Tetragonal Pb2Ca2SbBiS from first principles

Pb2Ca2SbBiS was derived from Ba2Ca2SbBiS (I4mm) by replacing Ba by Pb.

How was it computed?
We optimised the atoms and lattice with plane-wave HSE06 in VASP, keeping the symmetry. For comparison we relaxed it with r2SCAN (VASP) and the machine-learned potential MACE-MPA-0.

Computing times, on virtual CPUs of a shared Intel Xeon server
Method | k-points | One run
HSE06 (VASP) | 3×3×3 | 5.2 min on 8 CPUs
r2SCAN (VASP) | 5×5×5 | 3.9 min on 1 CPU
TASK (VASP) | 5×5×5 | 4.6 min on 1 CPU
rSCAN (VASP) | 5×5×5 | 3.8 min on 1 CPU
B1WC (VASP) | 3×3×3 | 84 s on 16 CPUs
MACE-MPA-0 | n/a | under 1 s on 1 CPU
One run is the wall time to compute the 7-atom cell from scratch, at fixed geometry with those k-points, plus any analysis of its bands, orbitals and charges, which differs between methods. Semilocal runs correct the energies, forces and stresses of HSE06 (VASP) for a coarse k-mesh, and a single run's time leaves them out.

A machine-learned potential finds that this structure, once disturbed, distorts and gains at least 44 meV per atom. Spin-orbit coupling is left out of the properties listed below, though the crystal holds Bi, Pb and Sb. The formation energy's elemental references include the S8 molecule. The HSE06 k-mesh is coarse, which can put its gap about 0.05 eV off.

What does the calculation predict?
Method | Band gap (eV) | Formation energy (eV/atom) | Volume per atom (Å³) | Harmonic-mean electron mass (m_e)
HSE06 | 1.01 | −0.696 | 32.34 | n/a
r2SCAN | 0.89 | −0.772 | 32.43 | 0.257
MACE-MPA-0 | n/a | −0.637 | 33.09 | n/a

In HSE06 the gap is indirect. TASK in the program VASP disagrees on the harmonic-mean electron mass, giving 0.414 m_e. Local-orbital LDA in the program SIESTA disagrees on the band gap, giving 0.49 eV.

What is known of its stability?
At 0 K, PBEsol in the program VASP finds it unstable, with imaginary vibration at the zone centre (down to 48i cm⁻¹).

Where are the atoms?
data_Pb2Ca2SbBiS
_symmetry_space_group_name_H-M 'I4mm'
_symmetry_Int_Tables_number 107
_cell_length_a 5.098
_cell_length_b 5.098
_cell_length_c 17.417
_cell_angle_alpha 90
_cell_angle_beta 90
_cell_angle_gamma 90
loop_
_atom_site_label
_atom_site_fract_x
_atom_site_fract_y
_atom_site_fract_z
S1 0 0 0.8101
Ca1 0 0.5 0.3426
Sb1 0 0 0.4589
Pb1 0 0 0.0091
Pb2 0 0 0.6438
Bi1 0 0 0.1821